Magnetic moments of Ir2CrO6 (P42/mnm)

The starting structure is that of Rh2MoO6 (P42/mnm), with Mo replaced by Cr, and Rh replaced by Ir.

Method
VASP relaxed the atoms and the lattice in PBE+U, with PBE PAW potentials (O, Cr_pv, Ir), a 520 eV cutoff, Gaussian smearing of 0.05 eV, U = 3.7 eV on Cr d and 5×5×3 k-points along the computed cell's own vectors. r2SCAN was run once at that geometry, with no U, from the same starting spins. Its potential for Cr has the 3p shell in the core. The spins are collinear and spin–orbit coupling is left out, so no moment has an orbital part. An atom's moment is the part within a sphere round it, so the atoms' moments needn't add up to the cell's. In a test, such moments on V to Ni lay typically 0.2 to 0.4 μB from measured ordered moments. In a test, a search of spin orders like the one below ended with antiparallel spins for three in four known antiferromagnets, and with parallel ones for seven in eight ferromagnets.

Computing times, on virtual CPUs of a shared Intel Xeon server
Method | k-points | Work | Runs | Total CPU time
PBE+U (VASP) | 5×5×3 | 1 cell of 18 atoms, relaxed | 4 | 51 min
r2SCAN (VASP) | 5×5×3 | 1 cell of 18 atoms, fixed geometry | 1 | 16 min
A total includes any relaxation, mostly from another method's geometry, and further runs for band edges, spin states, other properties or references, whose cells and meshes can differ.

In a metal, r2SCAN tends to overstate moments. The PBE+U formation energy is against the pure elements, each relaxed by the same method but with no U on Cr. It includes the fitted corrections of Wang et al. (2021) that the Materials Project uses: −0.687 eV for each O and −1.999 eV for each Cr. In a test on known compounds, such values lay typically 0.05 eV per atom from measured enthalpies, and over 0.18 in one case of ten. It doesn't show whether the crystal is stable against other compounds.

Results
Net spin moment of the 18-atom cell: PBE+U gives 4.68 μB, r2SCAN gives 3.46 μB
Formation energy: PBE+U gives −1.581 eV/atom
Volume: PBE+U gives 10.79 Å³ per atom

In PBE+U the state given has parallel spins, and no gap or one of under 0.1 eV. Its spins started with sizes of 4 μB on Cr and 1 μB on Ir. The crystal was first relaxed from a start with parallel spins, and one other pattern of signs was then tried at that geometry. The first state is the one given. The other had antiparallel spins that cancel, and lay 6 meV per atom of Cr above it. So small a difference leaves the true order open. The relaxation kept the symmetry of the atoms and their starting spins. Any distortions of under 0.02 Å were then averaged out. r2SCAN reached another spin state than PBE+U did.

Structure
The crystal is tetragonal, P42/mnm (No. 136), with a = 4.549 Å, c = 9.386 Å. These and the sites are of the conventional cell, and the computed one has 18 atoms.

Element | Site | Position | Spin moment in PBE+U (μB) | Spin moment in r2SCAN (μB)
O | 8j | 0.3050, 0.3050, 0.3343 | −0.05 | −0.08
O | 4f | 0.3091, 0.3091, 0 | −0.03 | −0.06
Cr | 2a | 0, 0, 0 | 2.86 | 2.68
Ir | 4e | 0, 0, 0.3319 | −0.15 | −0.27